Crystal record: Zr2Zn3In (Pmm2)

Zr2Zn3In was built from Zr2Zn3Ga (Pmm2) by replacing Ga by In.

Method
r2SCAN: meta-GGA DFT, gave the structure
HSE06: hybrid DFT, relaxed for itself
PBEsol: plane-wave DFT, relaxed for itself
SevenNet-0: machine-learned potential, relaxed for itself

Computing times, on virtual CPUs of a shared Intel Xeon server
Method | k-points | One run
r2SCAN | 11×8×5 | 3.9 min on 1 CPU
PBEsol | 11×8×5 | 2.1 min on 1 CPU
r2SCAN+SOC | 11×8×5 | 2.4 min on 4 CPUs
HSE06 | 9×7×4 | 2.9 min on 4 CPUs
HSE12s | 9×7×4 | 3.1 min on 4 CPUs
SevenNet-0 | n/a | under 1 s on 1 CPU
One run is the wall time to compute the 6-atom cell from scratch, at fixed geometry with those k-points, plus any analysis of its bands, orbitals and charges, which differs between methods.

HSE06 tends to make a metal's bands too wide and its moments too large, so a GGA is often nearer to measurement. The density of states is a broadened average over interpolated bands, and can be 20% or more from the value at the Fermi level itself.

Structure
{"space_group": "Pmm2 (No. 25)", "abc_angstrom": [3.257, 4.382, 7.687], "angles": [90, 90, 90], "sites": [["Zn", "1c", 0.5, 0, 0.3467], ["Zn", "1c", 0.5, 0, 0.6646], ["Zn", "1d", 0.5, 0.5, 0.8222], ["In", "1d", 0.5, 0.5, 0.1655], ["Zr", "1a", 0, 0, 0.9771], ["Zr", "1b", 0, 0.5, 0.5153]]}

Properties
Property | r2SCAN | HSE06 | PBEsol | SevenNet-0
Formation energy (eV/atom) | −0.358 | −0.331 | −0.320 | −0.269
Volume per atom (Å³) | 18.28 | 18.49 | 17.84 | 18.76
Bulk modulus (GPa) | n/a | 105 | n/a | 95
Density of states at E_F (states/eV per atom) | 0.48 | 0.38 | 0.54 | n/a
Shear modulus (GPa) | n/a | 72 | n/a | 23
Debye temperature from elasticity (K) | n/a | 388 | n/a | 225

It has no band gap in r2SCAN, and the states at the Fermi level are mainly Zr d. It has none in HSE06 or HSE12s either.

Stability
At 0 K, r2SCAN finds no imaginary vibration at the zone centre, though SevenNet-0 finds it unstable, with imaginary vibration in a supercell of 48 atoms (down to 51i cm⁻¹).